Computed properties of Lu4Te3S3 (Pm)

Lu4Te3S3 was derived from Sc2Te3 (P21/m) by replacing Sc by Lu, then replacing 50% of the Te by S in an ordered pattern.

The geometry is from HSE06 (our DFT code, 420 eV cutoff) under symmetry constraints. Values from r2SCAN (our DFT code) and the machine-learned potential PET-MAD-S 1.6 follow a separate relaxation.

Computing times, on virtual CPUs of a shared AMD EPYC server
Method | k-points | One run
HSE06 (our DFT code) | 3×5×2 | 1.7 min on 2 CPUs
r2SCAN (our DFT code) | 3×6×2 | 80 s on 1 CPU
r2SCAN+D3(BJ) (VASP) | 3×6×2 | not given
DD-RSH-CAM (VASP) | 2×3×1 | not given
PET-MAD-S 1.6 | n/a | under 1 s on 1 CPU
One run is the wall time to compute the 10-atom cell from scratch, at fixed geometry with those k-points, plus any analysis of its bands, orbitals and charges, which differs between methods. One run of DD-RSH-CAM (VASP) leaves out the run for its permittivity. Semilocal runs correct the energies, forces and stresses of HSE06 (our DFT code) for a coarse k-mesh, and a single run's time leaves them out.

Spin-orbit coupling is left out of the properties listed below, though the crystal holds Te. The formation energy's elemental references include the S8 molecule. The HSE06 k-mesh is coarse, which can put its gap about 0.05 eV off.

The crystal is monoclinic, Pm (No. 6), with a = 7.056 Å, b = 4.083 Å, c = 10.599 Å, β = 105.6°. Its sites are Lu 1b (0.157, 1/2, 0.1497), 1a (0.916, 0, 0.8435), 1b (0.225, 1/2, 0.5218), 1a (0.691, 0, 0.4834); S 1b (0.475, 1/2, 0.3674), 1b (0.828, 1/2, 0.9670), 1b (0.926, 1/2, 0.6380); Te 1a (0.470, 0, 0.6897), 1a (0.323, 0, 0.0161), 1a (0.988, 0, 0.3235).

Property | Method and value
Band gap (eV) | HSE06 gives 1.53, r2SCAN gives 1.07
Formation energy (eV/atom) | HSE06 gives −1.847, r2SCAN gives −1.882, PET-MAD-S 1.6 gives −1.900
Volume per atom (Å³) | HSE06 gives 29.41, r2SCAN gives 29.04, PET-MAD-S 1.6 gives 28.67
Bulk modulus (GPa) | PET-MAD-S 1.6 gives 35
Harmonic-mean electron mass (m_e) | r2SCAN gives 0.480

Local-orbital PBEsol in the program CP2K disagrees on the band gap, giving 0.37 eV. PBEsol in our DFT code disagrees on the band gap, giving 0.46 eV.

At 0 K, HSE06 finds no imaginary vibration at the zone centre, though PET-MAD-S 1.6 finds a vibration that is very soft or unstable.